Relaxed structures: BaGaSiH

In BaGaSiH, a fraction x of the Ga atoms was replaced by Al. Every composition used one cell of 8 atoms with 2 of these sites, and the atoms and the lattice relaxed.

BaGaSiH (Cm), relaxed in PBEsol (VASP) (doubtful):
{"group": "Cm", "cell": {"a": 7.356, "b": 4.25, "c": 5.09, "beta": 90.03}, "sites": [["Ba", "2a", 0.0001, 0, 0.0012], ["Ga", "2a", 0.1666, 0.5, 0.4616], ["H", "2a", 0.1667, 0.5, 0.1197], ["Si", "2a", 0.3332, 0, 0.5438]]}

BaGaSiH (Cm), relaxed in LDA (ABINIT):
{"group": "Cm", "cell": {"a": 7.293, "b": 4.214, "c": 5.048, "beta": 90.03}, "sites": [["Ba", "2a", 0.0001, 0, 0.0011], ["Ga", "2a", 0.1666, 0.5, 0.4626], ["H", "2a", 0.1667, 0.5, 0.1204], ["Si", "2a", 0.3332, 0, 0.5422]]}

Ba2AlGaSi2H2 (Cm), relaxed in LDA (ABINIT):
{"group": "Cm", "cell": {"a": 12.46, "b": 4.242, "c": 7.345, "beta": 126.11}, "sites": [["Al", "2a", 0.2317, 0, 0.5649], ["Ba", "2a", 0.0013, 0, 0.0012], ["Ba", "2a", 0.4996, 0, 0.4996], ["Ga", "2a", 0.2329, 0.5, 0.0663], ["H", "2a", 0.0598, 0, 0.3929], ["H", "2a", 0.0609, 0.5, 0.8944], ["Si", "2a", 0.2701, 0.5, 0.4358], ["Si", "2a", 0.2701, 0, 0.9379]]}

BaAlSiH (Cm), relaxed in PBEsol (VASP) (doubtful):
{"group": "Cm", "cell": {"a": 7.446, "b": 4.301, "c": 5.071, "beta": 90.02}, "sites": [["Al", "2a", 0.1666, 0.5, 0.4648], ["Ba", "2a", 0, 0, 0.0008], ["H", "2a", 0.1667, 0.5, 0.1203], ["Si", "2a", 0.3333, 0, 0.5404]]}

BaAlSiH (Cm), relaxed in LDA (ABINIT):
{"group": "Cm", "cell": {"a": 7.39, "b": 4.268, "c": 5.029, "beta": 90.02}, "sites": [["Al", "2a", 0.1666, 0.5, 0.4657], ["Ba", "2a", 0, 0, 0.0008], ["H", "2a", 0.1667, 0.5, 0.1206], ["Si", "2a", 0.3333, 0, 0.5393]]}
